Relaxed structures: BN

In BN, a fraction x of the N atoms was replaced by P. Every composition used one cell of 12 atoms with 6 of these sites, and the atoms and the lattice relaxed.

B2PN (Cm), relaxed in PBEsol:
{"group": "Cm", "cell": {"a": 5.0, "b": 8.608, "c": 4.754, "beta": 90.12}, "sites": [["B", "2a", 0.0352, 0, 0.5213], ["B", "2a", 0.226, 0.5, 0.97], ["B", "4b", 0.1534, 0.1438, 0.032], ["B", "4b", 0.4664, 0.1898, 0.4711], ["N", "2a", 0.0227, 0, 0.8826], ["N", "4b", 0.1521, 0.1596, 0.3751], ["P", "2a", 0.1659, 0.5, 0.3698], ["P", "4b", 0.0032, 0.3286, 0.875]]}

B6P5N (P31m), relaxed in PBEsol:
{"group": "P31m", "cell": {"a": 5.333, "c": 5.106}, "sites": [["B", "1a", 0, 0, 0.5569], ["B", "2b", "1/3", "2/3", 0.4903], ["B", "3c", 0, 0.7168, 0.988], ["N", "1a", 0, 0, 0.8778], ["P", "2b", "1/3", "2/3", 0.8712], ["P", "3c", 0, 0.6802, 0.3761]]}
